Relaxed structures: CaSn2

In CaSn2, every Sn atom was replaced by Al, Ga, In or Pb. Each began in the structure of CaSn2, and the atoms and the lattice relaxed within its symmetry.

CaSn2 (R-3m), relaxed in PBEsol (GPAW):
{"group": "R-3m", "cell": {"a": 4.414, "c": 16.251}, "sites": [["Ca", "3a", 0, 0, 0], ["Sn", "6c", 0, 0, 0.2085]]}

CaSn2 (R-3m), relaxed in WC (SIESTA):
{"group": "R-3m", "cell": {"a": 4.449, "c": 16.222}, "sites": [["Ca", "3a", 0, 0, 0], ["Sn", "6c", 0, 0, 0.2093]]}

CaAl2 (R-3m), unstable to distortion according to a learned potential, relaxed in PBEsol (GPAW):
{"group": "R-3m", "cell": {"a": 3.444, "c": 20.596}, "sites": [["Al", "6c", 0, 0, 0.2131], ["Ca", "3a", 0, 0, 0]]}

CaAl2 (R-3m), unstable to distortion according to a learned potential, relaxed in WC (SIESTA):
{"group": "R-3m", "cell": {"a": 3.445, "c": 20.586}, "sites": [["Al", "6c", 0, 0, 0.2136], ["Ca", "3a", 0, 0, 0]]}

CaGa2 (R-3m), unstable to distortion according to a learned potential, relaxed in r2SCAN (VASP):
{"group": "R-3m", "cell": {"a": 3.813, "c": 17.549}, "sites": [["Ca", "3a", 0, 0, 0], ["Ga", "6c", 0, 0, 0.2079]]}

CaGa2 (R-3m), unstable to distortion according to a learned potential, relaxed in WC (SIESTA):
{"group": "R-3m", "cell": {"a": 3.738, "c": 17.809}, "sites": [["Ca", "3a", 0, 0, 0], ["Ga", "6c", 0, 0, 0.21]]}

CaIn2 (R-3m), unstable to distortion according to a learned potential, relaxed in r2SCAN (VASP):
{"group": "R-3m", "cell": {"a": 3.857, "c": 20.703}, "sites": [["Ca", "3a", 0, 0, 0], ["In", "6c", 0, 0, 0.2158]]}

CaIn2 (R-3m), unstable to distortion according to a learned potential, relaxed in PBEsol (GPAW):
{"group": "R-3m", "cell": {"a": 3.74, "c": 20.88}, "sites": [["Ca", "3a", 0, 0, 0], ["In", "6c", 0, 0, 0.2167]]}

CaIn2 (R-3m), unstable to distortion according to a learned potential, relaxed in WC (SIESTA):
{"group": "R-3m", "cell": {"a": 3.761, "c": 20.984}, "sites": [["Ca", "3a", 0, 0, 0], ["In", "6c", 0, 0, 0.2174]]}

CaPb2 (R-3m), relaxed in r2SCAN (VASP):
{"group": "R-3m", "cell": {"a": 4.671, "c": 16.202}, "sites": [["Ca", "3a", 0, 0, 0], ["Pb", "6c", 0, 0, 0.2124]]}

CaPb2 (R-3m), relaxed in PBEsol (GPAW):
{"group": "R-3m", "cell": {"a": 4.612, "c": 16.058}, "sites": [["Ca", "3a", 0, 0, 0], ["Pb", "6c", 0, 0, 0.213]]}

CaPb2 (R-3m), relaxed in WC (SIESTA):
{"group": "R-3m", "cell": {"a": 4.653, "c": 15.965}, "sites": [["Ca", "3a", 0, 0, 0], ["Pb", "6c", 0, 0, 0.2141]]}

CaAl2 (R-3m), held on the lattice of CaSn2, relaxed in r2SCAN (VASP):
{"group": "R-3m", "cell": {"a": 4.463, "c": 16.465}, "sites": [["Al", "6c", 0, 0, 0.1915], ["Ca", "3a", 0, 0, 0]]}

CaAl2 (R-3m), held on the lattice of CaSn2, relaxed in PBEsol (GPAW):
{"group": "R-3m", "cell": {"a": 4.413, "c": 16.253}, "sites": [["Al", "6c", 0, 0, 0.1941], ["Ca", "3a", 0, 0, 0]]}

CaAl2 (R-3m), held on the lattice of CaSn2, relaxed in WC (SIESTA):
{"group": "R-3m", "cell": {"a": 4.449, "c": 16.222}, "sites": [["Al", "6c", 0, 0, 0.1947], ["Ca", "3a", 0, 0, 0]]}
